Relaxed structures: Sn2SSe3

In Sn2SSe3, one S atom in 4 was replaced by P, Cl or Br. All runs used one cell of 24 atoms, in which the atoms and the lattice relaxed.

P substituting for S in Sn2SSe3 (P2/m), 1 in 4, spin-polarized, relaxed in r2SCAN+D3(BJ) (VASP):
24
Lattice="-6.6114 3.8137 -0.0047 6.6114 3.8137 0.0047 -0.006 -3.8137 -12.0694" pbc="T T T"
Sn 6.6 0 -12.055
S -2.215 0 -10.698
S 4.416 0 -10.667
Se 1.088 -1.905 -10.505
Se 1.088 1.905 -10.505
Se 2.201 0 -7.585
Se -1.096 1.898 -7.59
Se 5.515 1.915 -7.585
Se 2.207 3.814 -7.599
Sn 0.004 0 -6.002
Sn -3.304 1.906 -6.023
Sn 3.307 1.908 -6.018
Sn 0.004 3.814 -6.018
Se -2.223 0 -4.434
Se -5.494 1.894 -4.435
Se 1.117 1.919 -4.43
Se -2.206 3.814 -4.449
Se -1.092 1.891 -1.601
Se -1.092 5.737 -1.601
S -4.429 3.814 -1.432
P 2.181 3.814 -1.371
Sn -3.3 1.922 -0.057
Sn -3.3 5.705 -0.057
Sn -0.042 3.814 -0.043

P substituting for S in Sn2SSe3 (P2/m), 1 in 4, spin-polarized, relaxed in PBE+D3(BJ) (Quantum ESPRESSO) (doubtful):
24
Lattice="-6.6542 3.8402 -0.0212 6.6542 3.8402 0.0212 -0.0368 -3.8402 -11.3203" pbc="T T T"
Sn -0.037 3.84 -11.314
S -2.251 0 -10.05
S 4.405 0 -9.925
Se 1.072 -1.912 -9.768
Se 1.072 1.912 -9.768
Se 2.176 0 -7.157
Se -1.121 1.897 -7.175
Se 5.533 1.943 -7.154
Se 2.206 3.84 -7.201
Sn -3.348 1.92 -5.62
Sn 3.306 1.921 -5.599
Sn -0.014 3.84 -5.61
Sn -0.022 0 -5.531
Se -2.306 0 -3.974
Se -5.531 1.878 -3.996
Se 1.123 1.962 -3.974
Se -2.239 3.84 -4.03
Se -1.081 1.887 -1.642
P 2.216 3.84 -1.558
Se -1.081 5.794 -1.642
S -4.475 3.84 -1.485
Sn -3.342 1.901 -0.13
Sn 3.312 1.939 -0.108
Sn 0.023 3.84 -0.112

Cl substituting for S in Sn2SSe3 (P2/m), 1 in 4, relaxed in r2SCAN+D3(BJ) (VASP):
24
Lattice="-6.5798 3.8091 -0.0109 6.5798 3.8091 0.0109 -0.0187 -3.8091 -12.3205" pbc="T T T"
Sn -0.111 0 -12.255
Sn -3.26 -1.822 -12.247
Sn -3.26 1.822 -12.247
S 4.345 0 -10.917
S -2.207 0 -10.777
Se 1.084 -1.889 -10.75
Se 1.084 1.889 -10.75
Se 2.188 0 -7.752
Se -1.099 1.91 -7.759
Se 2.181 3.809 -7.752
Se 5.48 1.899 -7.748
Sn -0.008 0 -6.175
Sn -3.299 1.907 -6.178
Sn 3.281 1.903 -6.168
Sn -0.01 3.809 -6.162
Se -2.204 0 -4.594
Se -5.495 1.908 -4.593
Se 1.085 1.901 -4.583
Se -2.209 3.809 -4.591
Se -1.11 1.917 -1.6
Se -1.11 5.702 -1.6
Cl 2.195 3.809 -1.52
S -4.365 3.809 -1.426
Sn 0 0 -0.035

Cl substituting for S in Sn2SSe3 (P2/m), 1 in 4, relaxed in PBE+D3(BJ) (Quantum ESPRESSO):
24
Lattice="-6.6118 3.8291 -0.0197 6.6118 3.8291 0.0197 -0.0362 -3.8291 -11.8281" pbc="T T T"
Sn -3.29 -1.83 -11.751
Sn -0.126 0 -11.768
Sn -3.29 1.83 -11.751
S 4.345 0 -10.4
S -2.234 0 -10.267
Se 1.082 -1.898 -10.234
Se 1.082 1.898 -10.234
Se 2.193 0 -7.528
Se -1.113 1.928 -7.538
Se 5.499 1.901 -7.519
Se 2.175 3.829 -7.521
Sn -0.017 0 -5.944
Sn -3.326 1.918 -5.941
Sn 3.286 1.911 -5.922
Sn -0.021 3.829 -5.907
Se -2.22 0 -4.342
Se -5.532 1.926 -4.339
Se 1.079 1.903 -4.319
Se -2.235 3.829 -4.329
Se -1.13 1.922 -1.621
Se -1.13 5.737 -1.621
Cl 2.211 3.829 -1.52
S -4.375 3.829 -1.439
Sn 0.002 0 -0.03

Br substituting for S in Sn2SSe3 (P2/m), 1 in 4, relaxed in r2SCAN+D3(BJ) (VASP):
24
Lattice="-6.5908 3.8148 -0.0103 6.5908 3.8148 0.0103 -0.0177 -3.8148 -12.4007" pbc="T T T"
Sn -3.262 -1.821 -12.298
Sn -0.115 0 -12.3
Sn -3.262 1.821 -12.298
S 4.356 0 -10.972
Se 1.087 -1.896 -10.801
S -2.211 0 -10.825
Se 1.087 1.896 -10.801
Se 2.199 0 -7.808
Se -1.106 1.918 -7.815
Se 5.485 1.897 -7.805
Se 2.185 3.815 -7.798
Sn -0.008 0 -6.248
Sn -3.305 1.91 -6.227
Sn 3.286 1.905 -6.217
Sn -0.011 3.815 -6.215
Se -2.197 0 -4.653
Se -5.51 1.919 -4.654
Se 1.08 1.896 -4.643
Se -2.211 3.815 -4.639
Br 2.199 3.815 -1.66
Se -1.11 1.925 -1.567
Se -1.11 5.705 -1.567
S -4.367 3.815 -1.395
Sn 0 0 -0.011

Br substituting for S in Sn2SSe3 (P2/m), 1 in 4, relaxed in PBE+D3(BJ) (Quantum ESPRESSO):
24
Lattice="-6.622 3.8308 -0.0173 6.622 3.8308 0.0173 -0.0317 -3.8308 -11.9106" pbc="T T T"
Sn -3.29 -1.827 -11.802
Sn -0.129 0 -11.808
Sn -3.29 1.827 -11.802
S 4.363 0 -10.458
Se 1.085 -1.906 -10.284
S -2.237 0 -10.312
Se 1.085 1.906 -10.284
Se 2.213 0 -7.591
Se -1.12 1.939 -7.601
Se 5.502 1.892 -7.584
Se 2.184 3.831 -7.567
Sn -0.014 0 -6.036
Sn -3.327 1.919 -5.987
Sn 3.295 1.911 -5.97
Sn -0.019 3.831 -5.961
Se -2.198 0 -4.405
Se -5.549 1.943 -4.404
Se 1.073 1.888 -4.387
Se -2.232 3.831 -4.375
Br 2.21 3.831 -1.654
Se -1.13 1.93 -1.584
Se -1.13 5.732 -1.584
S -4.381 3.831 -1.407
Sn 0.001 0 -0.007
